HfZr4N4 (I4/m)

The starting structure is a calculated one from the Alexandria database (agm006035311).

r2SCAN: meta-GGA DFT (VASP), gave the structure
PBEsol: plane-wave DFT (Quantum ESPRESSO), relaxed for itself
PET-OMat-S: machine-learned potential, relaxed for itself

Computing times, on virtual CPUs of a shared Intel Xeon server
Method | k-points | One run
r2SCAN (VASP) | 8×8×8 | not given
r2SCAN (GPAW) | 8×8×8 | 14 min on 8 CPUs
PBEsol (Quantum ESPRESSO) | 8×8×8 | not given
OFR2 (VASP) | 8×8×8 | not given
PET-OMat-S | n/a | under 1 s on 1 CPU
One run is the wall time to compute the 9-atom cell from scratch, at fixed geometry with those k-points, plus any analysis of its bands, orbitals and charges, which differs between methods.

The density of states is a broadened average over interpolated bands, and can be 20% or more from the value at the Fermi level itself.

Formation energy (eV/atom): r2SCAN gives −1.797, PBEsol gives −1.790, PET-OMat-S gives −1.653
Volume per atom (Å³): r2SCAN gives 13.32, PBEsol gives 13.04, PET-OMat-S gives 13.41
Bulk modulus (GPa): PET-OMat-S gives 205
Density of states at E_F (states/eV per atom): r2SCAN gives 0.41, PBEsol gives 0.44

It has no band gap in r2SCAN, and the states at the Fermi level are mainly Zr d and Hf d.

At 0 K, PET-OMat-S finds no imaginary vibration in a supercell of 72 atoms.

data_HfZr4N4
_symmetry_space_group_name_H-M 'I4/m'
_symmetry_Int_Tables_number 87
_cell_length_a 7.171
_cell_length_b 7.171
_cell_length_c 4.663
_cell_angle_alpha 90
_cell_angle_beta 90
_cell_angle_gamma 90
loop_
_atom_site_label
_atom_site_fract_x
_atom_site_fract_y
_atom_site_fract_z
N1 0.2977 0.0986 0
Zr1 0.1936 0.3956 0
Hf1 0 0 0